Relaxed structures: TaNbW2

One point defect at a time was put into TaNbW2: Nb vacancy; Ta vacancy; Nb-on-W antisite. The perfect cell has 32 atoms. Its lattice was held, and the atoms relaxed.

A neutral Nb vacancy in TaNbW2 (P2/m), 32-atom cell, relaxed in PBEsol:
{"group": "C2/m", "cell": {"a": 13.994, "b": 9.042, "c": 8.334, "beta": 92.84}, "sites": [["Nb", "2c", 0, 0, 0.5], ["Nb", "4i", 0.1197, 0.5, 0.2579], ["Nb", "4i", 0.124, 0, 0.2516], ["Nb", "4i", 0.2497, 0.5, 0.997], ["Ta", "4i", 0.0635, 0, 0.876], ["Ta", "4i", 0.0635, 0.5, 0.8778], ["Ta", "4i", 0.18, 0.5, 0.6197], ["Ta", "4i", 0.1892, 0, 0.6264], ["W", "8j", 0.0321, 0.2532, 0.6818], ["W", "8j", 0.093, 0.2501, 0.0642], ["W", "8j", 0.1567, 0.2474, 0.4361], ["W", "8j", 0.2188, 0.25, 0.8123]]}

A neutral Ta vacancy in TaNbW2 (P2/m), 32-atom cell, relaxed in PBEsol:
{"group": "C2/m", "cell": {"a": 13.994, "b": 9.042, "c": 8.334, "beta": 92.84}, "sites": [["Nb", "4i", 0.0634, 0.5, 0.3758], ["Nb", "4i", 0.0635, 0, 0.378], ["Nb", "4i", 0.1802, 0, 0.1198], ["Nb", "4i", 0.1891, 0.5, 0.1266], ["Ta", "2b", 0, 0.5, 0], ["Ta", "4i", 0.1193, 0, 0.758], ["Ta", "4i", 0.1241, 0.5, 0.7512], ["Ta", "4i", 0.2492, 0, 0.4979], ["W", "8j", 0.0302, 0.2468, 0.1836], ["W", "8j", 0.094, 0.2503, 0.5625], ["W", "8j", 0.156, 0.2528, 0.9377], ["W", "8j", 0.2195, 0.25, 0.3107]]}

A neutral Nb-on-W antisite in TaNbW2 (P2/m), 32-atom cell, relaxed in PBEsol:
32
Lattice="-4.6739 4.5212 -5.2069 4.6739 4.5212 5.2069 6.47 0 -5.2528" pbc="T T T"
Nb -0.044 4.521 -7.841
Nb 2.733 4.508 -7.842
W 4.616 2.261 -6.552
W 4.623 6.782 -6.527
Ta -1.881 4.505 -5.229
Ta 0.897 4.521 -5.227
Ta 3.681 4.523 -5.243
W -0.029 2.261 -3.918
W 2.757 2.261 -3.934
W 5.517 2.261 -3.943
W -0.014 6.782 -3.92
W 2.749 6.782 -3.928
W 5.537 6.782 -3.945
Nb -0.943 4.523 -2.609
Nb 1.845 4.519 -2.62
Nb 4.63 4.522 -2.634
Nb 7.407 4.535 -2.635
W 0.923 2.261 -1.332
W 3.717 2.261 -1.32
W 6.502 2.261 -1.33
W 0.93 6.782 -1.311
W 3.718 6.782 -1.323
W 6.504 6.782 -1.335
Ta -0.001 0.002 -0.001
Ta -0.001 4.519 -0.001
Ta 2.793 4.538 -0.022
Ta 5.571 4.522 -0.02
Ta 8.355 4.52 -0.036
Nb 1.851 2.261 1.303
W 1.856 6.782 1.298
Nb 3.731 4.519 2.598
Nb 6.519 4.523 2.587
